Computed properties of VRh2Ga (I4/mmm)

The starting structure is a calculated one from the Open Quantum Materials Database.

VASP relaxed the cell in r2SCAN, with PBE PAW potentials (V_sv, Ga_d, Rh_pv), a 500 eV cutoff, Gaussian smearing of 0.1 eV. That geometry also served for PBEsol+SOC (VASP). A copy was also relaxed with PBEsol (VASP) and the machine-learned potential MACE-MPA-0.

Computing times, on virtual CPUs of a shared Intel Xeon server
Method | k-points | One run
r2SCAN (VASP) | 13×13×13 | not given
r2SCAN (GPAW) | 13×13×13 | 9.4 min on 8 CPUs
PBEsol (VASP) | 13×13×13 | not given
PBEsol+SOC (VASP) | 13×13×13 | not given
TASK (VASP) | 13×13×13 | not given
TPSS (VASP) | 13×13×13 | not given
RPA@PBEsol (VASP) | n/a | not given
MACE-MPA-0 | n/a | under 1 s on 1 CPU
PBEsol+DMFT (w2dynamics) | 16×16×16 | not given
One run is the wall time to compute the 4-atom cell from scratch, at fixed geometry with those k-points, plus any analysis of its bands, orbitals and charges, which differs between methods. The RPA's time for a cell covers about twenty starts of its program, on the primitive cell and several k-meshes, which count as one run. DMFT's k-points and times are for primitive cells, which can have fewer atoms, and one run covers its bands and all the iterations of its loop.

r2SCAN tends to overstate a metal's moments. The Fermi velocity is from interpolated bands, which at times puts it 10 to 20% too low. The density of states is a broadened average over interpolated bands, and can be 20% or more from the value at the Fermi level itself. The spins were started parallel, and another order may lie lower.

data_VRh2Ga
_symmetry_space_group_name_H-M 'I4/mmm'
_symmetry_Int_Tables_number 139
_cell_length_a 3.974
_cell_length_b 3.974
_cell_length_c 6.899
_cell_angle_alpha 90
_cell_angle_beta 90
_cell_angle_gamma 90
loop_
_atom_site_label
_atom_site_fract_x
_atom_site_fract_y
_atom_site_fract_z
V1 0 0 0
Ga1 0 0 0.5
Rh1 0 0.5 0.25

At 0 K, MACE-MPA-0 finds no imaginary vibration in a supercell of 32 atoms. The RPA's numerical error is about 5 meV per atom in a crystal with a clear gap and 15 in one without, or at times three times that, so it doesn't resolve smaller differences. In RPA@PBEsol (VASP), at the r2SCAN geometry and so with some strain energy, this crystal's formation energy from the elements is −0.622 eV/atom.

Formation energy (eV/atom): r2SCAN gives −0.623, PBEsol gives −0.568, MACE-MPA-0 gives −0.573
Spin moment per atom (μB): r2SCAN gives 0.22, PBEsol gives 0.06, PBEsol+SOC gives 0.10
Volume per atom (Å³): r2SCAN gives 13.62, PBEsol gives 13.35, MACE-MPA-0 gives 13.83
Bulk modulus (GPa): MACE-MPA-0 gives 198
Density of states at E_F (states/eV per atom): r2SCAN gives 0.63, PBEsol gives 0.83, PBEsol+SOC gives 0.90
Mean Fermi velocity (10⁵ m/s): r2SCAN gives 3.4, PBEsol gives 2.4

It has no band gap in r2SCAN, and the states at the Fermi level are mainly V d and Rh d. Dynamical mean-field theory (PBEsol+DMFT in w2dynamics; U = 4.5 eV and J = 0.67 eV on Rh d; U = 4.9 eV and J = 0.64 eV on V d) describes the paramagnet at 600 K. Such results depend on U and J. The paramagnet is a Fermi liquid. It has a mass enhancement of 1.4 and no large unscreened d moment.